Relaxed structures: Si

Films of Si with (11-20) faces were cut to different thicknesses. Hydrogen caps every broken bond. The in-plane lattice was held at the bulk's, and all atoms relaxed.

The (11-20) surface of Si (P63/mmc), 7.6 Å film, hydrogen-capped, relaxed in PBEsol (GPAW):
24
Lattice="6.3323 0 0 0 6.6333 0 0 0 21.1299" pbc="T T F"
H 0.094 1.822 6.481
H 3.072 1.822 6.481
H 3.26 4.812 6.481
H 6.239 4.812 6.481
Si 3.571 1.1 7.71
Si 5.928 1.1 7.71
Si 0.405 5.533 7.71
Si 2.762 5.533 7.71
Si 0.401 2.212 9.611
Si 2.765 2.212 9.611
Si 3.567 4.421 9.611
Si 5.931 4.421 9.611
Si 3.567 1.104 11.518
Si 5.931 1.104 11.518
Si 0.401 5.529 11.518
Si 2.765 5.529 11.518
Si 0.405 2.216 13.42
Si 2.762 2.216 13.42
Si 3.571 4.417 13.42
Si 5.928 4.417 13.42
H 3.26 1.495 14.649
H 6.239 1.495 14.649
H 0.094 5.138 14.649
H 3.072 5.138 14.649
